Crystal record: W2GeSiO8 (C2/m)

This crystal was derived from Sn2GeSiO8 (C2/m; itself made from SnO2 by substitution) by replacing Sn by W.

Method
We optimised the atoms and lattice with plane-wave PBE in VASP, keeping the symmetry. For comparison we relaxed it with the machine-learned potential PET-MAD-S 1.6.

Computing times, on virtual CPUs of a shared server
Method | k-points | One run
PBE (VASP) | 6×6×6 | 3.6 min on 2 CPUs
PET-MAD-S 1.6 | n/a | under 1 s on 1 CPU
One run is the wall time to compute the 12-atom cell from scratch, at fixed geometry with those k-points, plus any analysis of its bands, orbitals and charges, which differs between methods.

The density of states is a broadened average over interpolated bands, and can be 20% or more from the value at the Fermi level itself.

Structure
The crystal is monoclinic (C2/m). Its primitive cell in fractional coordinates:
a, b, c = 5.428, 5.428, 4.678 Å; α, β, γ = 87.99°, 87.99°, 61.6°
O 0.3603 0.8322 0.8096
O 0.6397 0.1678 0.1904
O 0.8641 0.8641 0.7147
O 0.6358 0.6358 0.2664
O 0.8322 0.3603 0.8096
O 0.1678 0.6397 0.1904
O 0.3642 0.3642 0.7336
O 0.1359 0.1359 0.2853
Si 0.5 0.5 0
Ge 0 0 0
W 0.5 0 0.5
W 0 0.5 0.5

Properties
Property | PBE | PET-MAD-S 1.6
Formation energy (eV/atom) | −1.917 | n/a
Volume per atom (Å³) | 10.10 | 9.74
Bulk modulus (GPa) | n/a | 282
Density of states within 0.4 eV of E_F (states/eV per atom) | 0.29 | n/a

It has no band gap in PBE, and the states at the Fermi level are mainly W d and O p.

Stability
At 0 K, PET-MAD-S 1.6 finds it unstable, with imaginary vibration at the zone centre (down to 427i cm⁻¹).